Relaxed structures: GeSi3O8

A uniaxial stress strained GeSi3O8 along [010]. Positive strain is tensile. Indices refer to the conventional cell of the ordered crystal (C2). On the tetragonal axes of the simpler crystal in which Si and Ge aren't told apart, [010] is of the type <110>. The atoms and the rest of the lattice relaxed, so that the only stress is the imposed one.

GeSi3O8 (C2), -0.5% uniaxial strain along [010], relaxed in PBEsol (VASP):
{"group": "C2", "cell": {"a": 7.118, "b": 7.074, "c": 7.008, "beta": 90.25}, "sites": [["Ge", "2b", 0, 0.1944, 0.5], ["O", "4c", 0.0515, 0.3268, 0.2975], ["O", "4c", 0.07, 0.6801, 0.1787], ["O", "4c", 0.1693, 0.9417, 0.9265], ["O", "4c", 0.1906, 0.0501, 0.5571], ["Si", "2a", 0, 0.8076, 0], ["Si", "4c", 0.1939, 0.5004, 0.2478]]}

GeSi3O8 (C2), -1% uniaxial strain along [010], relaxed in PBEsol (VASP):
{"group": "C2", "cell": {"a": 7.122, "b": 7.039, "c": 7.007, "beta": 90.24}, "sites": [["Ge", "2b", 0, 0.1934, 0.5], ["O", "4c", 0.0513, 0.3256, 0.2968], ["O", "4c", 0.069, 0.6809, 0.1795], ["O", "4c", 0.1699, 0.9431, 0.9275], ["O", "4c", 0.191, 0.0489, 0.557], ["Si", "2a", 0, 0.8087, 0], ["Si", "4c", 0.1934, 0.5004, 0.2476]]}

GeSi3O8 (C2), -1.5% uniaxial strain along [010], relaxed in PBEsol (VASP):
{"group": "C2", "cell": {"a": 7.126, "b": 7.003, "c": 7.005, "beta": 90.23}, "sites": [["Ge", "2b", 0, 0.1924, 0.5], ["O", "4c", 0.051, 0.3245, 0.2962], ["O", "4c", 0.068, 0.6818, 0.1802], ["O", "4c", 0.1705, 0.9444, 0.9283], ["O", "4c", 0.1913, 0.0478, 0.5569], ["Si", "2a", 0, 0.8098, 0], ["Si", "4c", 0.193, 0.5004, 0.2475]]}

GeSi3O8 (C2), -1.5% uniaxial strain along [010], other dimensions held, relaxed in PBEsol (VASP):
{"group": "C2", "cell": {"a": 7.115, "b": 7.003, "c": 7.011, "beta": 90.26}, "sites": [["Ge", "2b", 0, 0.1924, 0.5], ["O", "4c", 0.0507, 0.3244, 0.2962], ["O", "4c", 0.0677, 0.6819, 0.1802], ["O", "4c", 0.1708, 0.9445, 0.9284], ["O", "4c", 0.1915, 0.0476, 0.5569], ["Si", "2a", 0, 0.8099, 0], ["Si", "4c", 0.1928, 0.5004, 0.2474]]}
